Relaxed structures: CaCu2O2

Hydrostatic pressure was applied to CaCu2O2. The atoms and the lattice relaxed at each pressure.

CaCu2O2 (I41/amd), at 5 GPa, relaxed in PBE (VASP):
{"group": "I4_1/amd", "origin": 2, "cell": {"a": 5.172, "c": 9.571}, "sites": [["Ca", "4b", 0, 0.25, 0.375], ["Cu", "8c", 0, 0, 0], ["O", "8e", 0, 0.25, 0.1391]]}

CaCu2O2 (I41/amd), at 10 GPa, relaxed in PBE (VASP):
{"group": "I4_1/amd", "origin": 2, "cell": {"a": 5.044, "c": 9.581}, "sites": [["Ca", "4b", 0, 0.25, 0.375], ["Cu", "8c", 0, 0, 0], ["O", "8e", 0, 0.25, 0.1414]]}

CaCu2O2 (I41/amd), at 15 GPa, relaxed in PBE (VASP):
{"group": "I4_1/amd", "origin": 2, "cell": {"a": 4.946, "c": 9.576}, "sites": [["Ca", "4b", 0, 0.25, 0.375], ["Cu", "8c", 0, 0, 0], ["O", "8e", 0, 0.25, 0.1432]]}

CaCu2O2 (I41/amd), at 20 GPa, relaxed in PBE (VASP):
{"group": "I4_1/amd", "origin": 2, "cell": {"a": 4.865, "c": 9.565}, "sites": [["Ca", "4b", 0, 0.25, 0.375], ["Cu", "8c", 0, 0, 0], ["O", "8e", 0, 0.25, 0.1447]]}
